Relaxed structures: NiAgCu2

In NiAgCu2, one Ni atom in 8 was replaced by Al, Fe or Au. All runs used one cell of 32 atoms, in which the atoms and the lattice relaxed.

NiAgCu2 (P4/mmm), relaxed in r2SCAN:
{"group": "P4/mmm", "cell": {"a": 2.73, "c": 6.774}, "sites": [["Ag", "1b", 0, 0, 0.5], ["Cu", "2h", 0.5, 0.5, 0.2195], ["Ni", "1a", 0, 0, 0]]}

NiAgCu2 (P4/mmm), relaxed in PBEsol:
{"group": "P4/mmm", "cell": {"a": 2.707, "c": 6.773}, "sites": [["Ag", "1b", 0, 0, 0.5], ["Cu", "2h", 0.5, 0.5, 0.2218], ["Ni", "1a", 0, 0, 0]]}

NiAgCu2 (P4/mmm), relaxed in r2SCAN+rVV10:
{"group": "P4/mmm", "cell": {"a": 2.72, "c": 6.725}, "sites": [["Ag", "1b", 0, 0, 0.5], ["Cu", "2h", 0.5, 0.5, 0.2201], ["Ni", "1a", 0, 0, 0]]}

Al substituting for Ni in NiAgCu2 (P4/mmm), 1 in 8, relaxed in r2SCAN:
{"group": "I4/mmm", "cell": {"a": 7.629, "c": 14.003}, "sites": [["Ag", "4d", 0, 0.5, 0.25], ["Ag", "4e", 0, 0, 0.2509], ["Ag", "8f", 0.25, 0.25, 0.25], ["Al", "2a", 0, 0, 0], ["Cu", "16n", 0, 0.2494, 0.3903], ["Cu", "16n", 0, 0.2543, 0.1125], ["Ni", "2b", 0, 0, 0.5], ["Ni", "4c", 0, 0.5, 0], ["Ni", "8h", 0.2479, 0.2479, 0]]}

Al substituting for Ni in NiAgCu2 (P4/mmm), 1 in 8, relaxed in PBEsol:
{"group": "I4/mmm", "cell": {"a": 7.574, "c": 13.965}, "sites": [["Ag", "4d", 0, 0.5, 0.25], ["Ag", "4e", 0, 0, 0.2505], ["Ag", "8f", 0.25, 0.25, 0.25], ["Al", "2a", 0, 0, 0], ["Cu", "16n", 0, 0.2493, 0.3891], ["Cu", "16n", 0, 0.2543, 0.1134], ["Ni", "2b", 0, 0, 0.5], ["Ni", "4c", 0, 0.5, 0], ["Ni", "8h", 0.2484, 0.2484, 0]]}

Al substituting for Ni in NiAgCu2 (P4/mmm), 1 in 8, relaxed in r2SCAN+rVV10:
{"group": "I4/mmm", "cell": {"a": 7.595, "c": 13.932}, "sites": [["Ag", "4d", 0, 0.5, 0.25], ["Ag", "4e", 0, 0, 0.2508], ["Ag", "8f", 0.25, 0.25, 0.25], ["Al", "2a", 0, 0, 0], ["Cu", "16n", 0, 0.2494, 0.3899], ["Cu", "16n", 0, 0.2543, 0.1127], ["Ni", "2b", 0, 0, 0.5], ["Ni", "4c", 0, 0.5, 0], ["Ni", "8h", 0.2482, 0.2482, 0]]}

Fe substituting for Ni in NiAgCu2 (P4/mmm), 1 in 8, spin-polarized, relaxed in r2SCAN:
{"group": "I4/mmm", "cell": {"a": 7.653, "c": 13.89}, "sites": [["Ag", "4d", 0, 0.5, 0.25], ["Ag", "4e", 0, 0, 0.2512], ["Ag", "8f", 0.25, 0.25, 0.25], ["Cu", "16n", 0, 0.2495, 0.3908], ["Cu", "16n", 0, 0.2534, 0.1124], ["Fe", "2a", 0, 0, 0], ["Ni", "2b", 0, 0, 0.5], ["Ni", "4c", 0, 0.5, 0], ["Ni", "8h", 0.2468, 0.2468, 0]]}

Fe substituting for Ni in NiAgCu2 (P4/mmm), 1 in 8, spin-polarized, relaxed in PBEsol:
{"group": "I4/mmm", "cell": {"a": 7.597, "c": 13.833}, "sites": [["Ag", "4d", 0, 0.5, 0.25], ["Ag", "4e", 0, 0, 0.2512], ["Ag", "8f", 0.25, 0.25, 0.25], ["Cu", "16n", 0, 0.2497, 0.3897], ["Cu", "16n", 0, 0.2522, 0.113], ["Fe", "2a", 0, 0, 0], ["Ni", "2b", 0, 0, 0.5], ["Ni", "4c", 0, 0.5, 0], ["Ni", "8h", 0.2471, 0.2471, 0]]}

Fe substituting for Ni in NiAgCu2 (P4/mmm), 1 in 8, spin-polarized, relaxed in r2SCAN+rVV10:
{"group": "I4/mmm", "cell": {"a": 7.617, "c": 13.823}, "sites": [["Ag", "4d", 0, 0.5, 0.25], ["Ag", "4e", 0, 0, 0.2511], ["Ag", "8f", 0.25, 0.25, 0.25], ["Cu", "16n", 0, 0.2495, 0.3904], ["Cu", "16n", 0, 0.2533, 0.1126], ["Fe", "2a", 0, 0, 0], ["Ni", "2b", 0, 0, 0.5], ["Ni", "4c", 0, 0.5, 0], ["Ni", "8h", 0.2471, 0.2471, 0]]}

Au substituting for Ni in NiAgCu2 (P4/mmm), 1 in 8, relaxed in r2SCAN:
{"group": "I4/mmm", "cell": {"a": 7.744, "c": 13.73}, "sites": [["Ag", "4d", 0, 0.5, 0.25], ["Ag", "4e", 0, 0, 0.2489], ["Ag", "8f", 0.25, 0.25, 0.25], ["Au", "2a", 0, 0, 0], ["Cu", "16n", 0, 0.2488, 0.3899], ["Cu", "16n", 0, 0.2618, 0.1133], ["Ni", "2b", 0, 0, 0.5], ["Ni", "4c", 0, 0.5, 0], ["Ni", "8h", 0.2477, 0.2477, 0.5]]}

Au substituting for Ni in NiAgCu2 (P4/mmm), 1 in 8, relaxed in PBEsol:
{"group": "I4/mmm", "cell": {"a": 7.663, "c": 13.777}, "sites": [["Ag", "4d", 0, 0.5, 0.25], ["Ag", "4e", 0, 0, 0.2485], ["Ag", "8f", 0.25, 0.25, 0.25], ["Au", "2a", 0, 0, 0], ["Cu", "16n", 0, 0.2487, 0.3886], ["Cu", "16n", 0, 0.261, 0.1143], ["Ni", "2b", 0, 0, 0.5], ["Ni", "4c", 0, 0.5, 0], ["Ni", "8h", 0.2475, 0.2475, 0.5]]}

Au substituting for Ni in NiAgCu2 (P4/mmm), 1 in 8, relaxed in r2SCAN+rVV10:
{"group": "I4/mmm", "cell": {"a": 7.705, "c": 13.671}, "sites": [["Ag", "4d", 0, 0.5, 0.25], ["Ag", "4e", 0, 0, 0.2487], ["Ag", "8f", 0.25, 0.25, 0.25], ["Au", "2a", 0, 0, 0], ["Cu", "16n", 0, 0.2487, 0.3894], ["Cu", "16n", 0, 0.2616, 0.1136], ["Ni", "2b", 0, 0, 0.5], ["Ni", "4c", 0, 0.5, 0], ["Ni", "8h", 0.2477, 0.2477, 0.5]]}
